Relaxed structures: CdSnSb2

One point defect at a time was put into CdSnSb2: Sb-on-Sn antisite; Sb vacancy (next to 3 Cd and 1 Sn). The perfect cell has 36 atoms. Its lattice was held, and the atoms relaxed.

A neutral Sb-on-Sn antisite in CdSnSb2 (P3m1), 36-atom cell, relaxed in PBEsol (VASP):
{"group": "R3m", "cell": {"a": 13.814, "c": 22.482}, "sites": [["Cd", "9b", 0.2216, 0.1108, 0.6042], ["Cd", "9b", 0.2219, 0.111, 0.2694], ["Cd", "9b", 0.222, 0.4441, 0.6043], ["Sb", "3a", 0, 0, 0.1144], ["Sb", "3a", 0, 0, 0.2408], ["Sb", "3a", 0, 0, 0.5758], ["Sb", "3a", 0, 0, 0.9109], ["Sb", "9b", 0.2179, 0.4359, 0.7326], ["Sb", "9b", 0.2215, 0.1107, 0.7327], ["Sb", "9b", 0.2217, 0.1109, 0.3984], ["Sb", "18c", 0.0004, 0.3337, 0.2434], ["Sn", "3a", 0, 0, 0.4516], ["Sn", "3a", 0, 0, 0.7867], ["Sn", "18c", 0.002, 0.3335, 0.4525]]}

A neutral Sb vacancy (next to 3 Cd and 1 Sn) in CdSnSb2 (P3m1), 36-atom cell, relaxed in PBEsol (VASP):
{"group": "R3m", "cell": {"a": 13.814, "c": 22.482}, "sites": [["Cd", "9b", 0.2111, 0.4223, 0.9391], ["Cd", "9b", 0.2195, 0.1098, 0.6046], ["Cd", "9b", 0.2211, 0.1105, 0.9388], ["Sb", "3a", 0, 0, 0.5749], ["Sb", "3a", 0, 0, 0.909], ["Sb", "9b", 0.2041, 0.1021, 0.0681], ["Sb", "9b", 0.221, 0.1105, 0.7316], ["Sb", "9b", 0.2215, 0.1107, 0.3988], ["Sb", "18c", 0.0048, 0.3379, 0.2395], ["Sn", "3a", 0, 0, 0.146], ["Sn", "3a", 0, 0, 0.4513], ["Sn", "3a", 0, 0, 0.7851], ["Sn", "18c", 0.0047, 0.3349, 0.7818]]}
